Li3Nb2S11 (C2/c)

This crystal was built from K3Nb2S11 (C2/c) by replacing K by Li.

We optimised the atoms and lattice with plane-wave PBEsol in our DFT code, keeping the symmetry. We then ran the hybrid HSE06 (our DFT code) on the result.

Computing times, on virtual CPUs of a shared AMD EPYC server
Method | k-points | One run
PBEsol (our DFT code) | 3×2×3 | 90 s on 4 CPUs
r2SCAN (VASP) | 3×2×3 | not given
DSH (our DFT code) | 2×1×2 | 2.4 min on 6 CPUs
HSE06 (our DFT code) | 2×2×2 | 85 s on 8 CPUs
One run is the wall time to compute the 64-atom cell from scratch, at fixed geometry with those k-points, plus any analysis of its bands, orbitals and charges, which differs between methods. One run of DSH (our DFT code) leaves out the run for its permittivity. Semilocal runs correct the energies, forces and stresses of HSE06 (our DFT code) for a coarse k-mesh, and a single run's time leaves them out.

An atom moved by 1.6 Å as the cell relaxed, so its bonds may not be those that it was built with. The cell's proportions changed by 22% as it relaxed. The formation energy's elemental references include the S8 molecule. The HSE06 k-mesh is coarse, which can put its gap about 0.05 eV off.

Band gap (eV): PBEsol gives 1.07, HSE06 gives 1.96
Formation energy (eV/atom): PBEsol gives −0.773
Volume per atom (Å³): PBEsol gives 22.35
Bulk modulus (GPa): PBEsol gives 12

In PBEsol the gap is nearly direct; the valence edge is mainly S p; the conduction edge is mainly S p and Nb d.

At 0 K, PBEsol finds no imaginary vibration at the zone centre.

data_Li3Nb2S11
_symmetry_space_group_name_H-M 'C2/c'
_symmetry_Int_Tables_number 15
_cell_length_a 33.088
_cell_length_b 7.676
_cell_length_c 12.033
_cell_angle_alpha 90
_cell_angle_beta 110.61
_cell_angle_gamma 90
loop_
_atom_site_label
_atom_site_fract_x
_atom_site_fract_y
_atom_site_fract_z
S1 0.1798 0.0982 0.6107
S2 0.047 0.2433 0.08
S3 0.1254 0.4373 0.0618
S4 0.0477 0.1169 0.3638
S5 0.2434 0.1433 0.044
S6 0.1782 0.5021 0.0118
S7 0.4848 0.1753 0.0936
S8 0.1268 0.0286 0.1286
S9 0.3574 0.3727 0.1196
S10 0.4082 0.2247 0.2304
S11 0.2205 0.2749 0.3074
Li1 0.1641 0.1965 0.3899
Li2 0.2809 0.1073 0.2696
Li3 0.0249 0.0384 0.6606
Nb1 0.4225 0.3609 0.0673
Nb2 0.1831 0.2249 0.1106